Relaxed structures: Nb3AuN

In Nb3AuN, every Au atom was replaced by Cu or As. Each began in the structure of Nb3AuN, and the atoms and the lattice relaxed within its symmetry.

Nb3AuN (Pm-3m), relaxed in PBEsol (our DFT code):
{"group": "Pm-3m", "cell": {"a": 4.211}, "sites": [["Au", "1a", 0, 0, 0], ["N", "1b", 0.5, 0.5, 0.5], ["Nb", "3c", 0, 0.5, 0.5]]}

Nb3AuN (Pm-3m), relaxed in LDA (Quantum ESPRESSO):
{"group": "Pm-3m", "cell": {"a": 4.183}, "sites": [["Au", "1a", 0, 0, 0], ["N", "1b", 0.5, 0.5, 0.5], ["Nb", "3c", 0, 0.5, 0.5]]}

Nb3AuN (Pm-3m), relaxed in rMS-RPBEl (VASP):
{"group": "Pm-3m", "cell": {"a": 4.232}, "sites": [["Au", "1a", 0, 0, 0], ["N", "1b", 0.5, 0.5, 0.5], ["Nb", "3c", 0, 0.5, 0.5]]}

Nb3AuN (Pm-3m), relaxed in r2SCAN+D3(BJ)-ATM+SOC (our DFT code):
{"group": "Pm-3m", "cell": {"a": 4.228}, "sites": [["Au", "1a", 0, 0, 0], ["N", "1b", 0.5, 0.5, 0.5], ["Nb", "3c", 0, 0.5, 0.5]]}

Nb3CuN (Pm-3m), unstable to distortion according to a learned potential, relaxed in PBEsol (our DFT code):
{"group": "Pm-3m", "cell": {"a": 4.166}, "sites": [["Cu", "1a", 0, 0, 0], ["N", "1b", 0.5, 0.5, 0.5], ["Nb", "3c", 0, 0.5, 0.5]]}

Nb3CuN (Pm-3m), unstable to distortion according to a learned potential, relaxed in LDA (Quantum ESPRESSO):
{"group": "Pm-3m", "cell": {"a": 4.136}, "sites": [["Cu", "1a", 0, 0, 0], ["N", "1b", 0.5, 0.5, 0.5], ["Nb", "3c", 0, 0.5, 0.5]]}

Nb3CuN (Pm-3m), unstable to distortion according to a learned potential, relaxed in rMS-RPBEl (VASP):
{"group": "Pm-3m", "cell": {"a": 4.192}, "sites": [["Cu", "1a", 0, 0, 0], ["N", "1b", 0.5, 0.5, 0.5], ["Nb", "3c", 0, 0.5, 0.5]]}

Nb3CuN (Pm-3m), unstable to distortion according to a learned potential, relaxed in r2SCAN+D3(BJ)-ATM+SOC (our DFT code):
{"group": "Pm-3m", "cell": {"a": 4.184}, "sites": [["Cu", "1a", 0, 0, 0], ["N", "1b", 0.5, 0.5, 0.5], ["Nb", "3c", 0, 0.5, 0.5]]}

Nb3AsN (Pm-3m), unstable to distortion according to a learned potential, relaxed in PBEsol (our DFT code):
{"group": "Pm-3m", "cell": {"a": 4.182}, "sites": [["As", "1a", 0, 0, 0], ["N", "1b", 0.5, 0.5, 0.5], ["Nb", "3c", 0, 0.5, 0.5]]}

Nb3AsN (Pm-3m), unstable to distortion according to a learned potential, relaxed in LDA (Quantum ESPRESSO):
{"group": "Pm-3m", "cell": {"a": 4.157}, "sites": [["As", "1a", 0, 0, 0], ["N", "1b", 0.5, 0.5, 0.5], ["Nb", "3c", 0, 0.5, 0.5]]}

Nb3AsN (Pm-3m), unstable to distortion according to a learned potential, relaxed in rMS-RPBEl (VASP):
{"group": "Pm-3m", "cell": {"a": 4.206}, "sites": [["As", "1a", 0, 0, 0], ["N", "1b", 0.5, 0.5, 0.5], ["Nb", "3c", 0, 0.5, 0.5]]}

Nb3AsN (Pm-3m), unstable to distortion according to a learned potential, relaxed in r2SCAN+D3(BJ)-ATM+SOC (our DFT code):
{"group": "Pm-3m", "cell": {"a": 4.199}, "sites": [["As", "1a", 0, 0, 0], ["N", "1b", 0.5, 0.5, 0.5], ["Nb", "3c", 0, 0.5, 0.5]]}

Nb3CuN (Pm-3m), held on the lattice of Nb3AuN, relaxed in r2SCAN (our DFT code):
{"group": "Pm-3m", "cell": {"a": 4.241}, "sites": [["Cu", "1a", 0, 0, 0], ["N", "1b", 0.5, 0.5, 0.5], ["Nb", "3c", 0, 0.5, 0.5]]}

Nb3CuN (Pm-3m), held on the lattice of Nb3AuN, relaxed in PBEsol (our DFT code):
{"group": "Pm-3m", "cell": {"a": 4.211}, "sites": [["Cu", "1a", 0, 0, 0], ["N", "1b", 0.5, 0.5, 0.5], ["Nb", "3c", 0, 0.5, 0.5]]}

Nb3CuN (Pm-3m), held on the lattice of Nb3AuN, relaxed in LDA (Quantum ESPRESSO):
{"group": "Pm-3m", "cell": {"a": 4.183}, "sites": [["Cu", "1a", 0, 0, 0], ["N", "1b", 0.5, 0.5, 0.5], ["Nb", "3c", 0, 0.5, 0.5]]}

Nb3CuN (Pm-3m), held on the lattice of Nb3AuN, relaxed in rMS-RPBEl (VASP):
{"group": "Pm-3m", "cell": {"a": 4.232}, "sites": [["Cu", "1a", 0, 0, 0], ["N", "1b", 0.5, 0.5, 0.5], ["Nb", "3c", 0, 0.5, 0.5]]}

Nb3CuN (Pm-3m), held on the lattice of Nb3AuN, relaxed in r2SCAN+D3(BJ)-ATM+SOC (our DFT code):
{"group": "Pm-3m", "cell": {"a": 4.228}, "sites": [["Cu", "1a", 0, 0, 0], ["N", "1b", 0.5, 0.5, 0.5], ["Nb", "3c", 0, 0.5, 0.5]]}
